Crystal record: Sc6Se5 (C2/m)

The starting structure is a calculated one from the Alexandria database (agm005537631).

Method
PBEsol: plane-wave DFT (our DFT code), gave the structure
HSE06: hybrid DFT (our DFT code), relaxed for itself
HSE12s+SOC: hybrid DFT (our DFT code), relaxed for itself
PET-MAD-S 1.6: machine-learned potential, relaxed for itself

Computing times, on virtual CPUs of a shared Intel Xeon server
Method | k-points | One run
PBEsol (our DFT code) | 6×6×5 | 2 min on 1 CPU
r2SCAN (our DFT code) | 6×6×5 | 1.9 min on 1 CPU
HSE12s+SOC (our DFT code) | 6×6×5 | 6.5 min on 16 CPUs
HSE06 (our DFT code) | 6×6×5 | 73 s on 8 CPUs
PET-MAD-S 1.6 | n/a | under 1 s on 1 CPU
One run is the wall time to compute the 11-atom cell from scratch, at fixed geometry with those k-points, plus any analysis of its bands, orbitals and charges, which differs between methods.

HSE06 tends to make a metal's bands too wide and its moments too large, so a GGA is often nearer to measurement. HSE12s+SOC tends to make a metal's bands too wide and its moments too large, so a GGA is often nearer to measurement. HSE12s is a refit of the screened hybrid HSE06, with more exact exchange of half the range. The density of states is a broadened average over interpolated bands, and can be 20% or more from the value at the Fermi level itself.

Structure
data_Sc6Se5
_symmetry_space_group_name_H-M 'C2/m'
_symmetry_Int_Tables_number 12
_cell_length_a 6.523
_cell_length_b 11.273
_cell_length_c 6.535
_cell_angle_alpha 90
_cell_angle_beta 109.49
_cell_angle_gamma 90
loop_
_atom_site_label
_atom_site_fract_x
_atom_site_fract_y
_atom_site_fract_z
Sc1 0.7517 0 0.2449
Sc2 0.2506 0.1679 0.2521
Se1 0 0 0
Se2 0 0.3317 0
Se3 0 0.1655 0.5

Properties
Property | PBEsol | HSE06 | HSE12s+SOC | PET-MAD-S 1.6
Formation energy (eV/atom) | −1.511 | −1.568 | n/a | −1.643
Volume per atom (Å³) | 20.59 | 20.99 | 20.95 | 21.09
Bulk modulus (GPa) | 78 | n/a | n/a | 82
Density of states within 0.4 eV of E_F (states/eV per atom) | 0.58 | 0.48 | 0.50 | n/a
Shear modulus (GPa) | 38 | n/a | n/a | 49
Debye temperature from elasticity (K) | 337 | n/a | n/a | 384

It has no band gap in PBEsol, and the states at the Fermi level are mainly Sc d. It has none in HSE12s+SOC or HSE06 either. GAM in the program VASP disagrees on the density of states within 0.4 eV of E_F, giving 0.84 states/eV per atom.

Stability
At 0 K, PBEsol finds no imaginary vibration at the zone centre.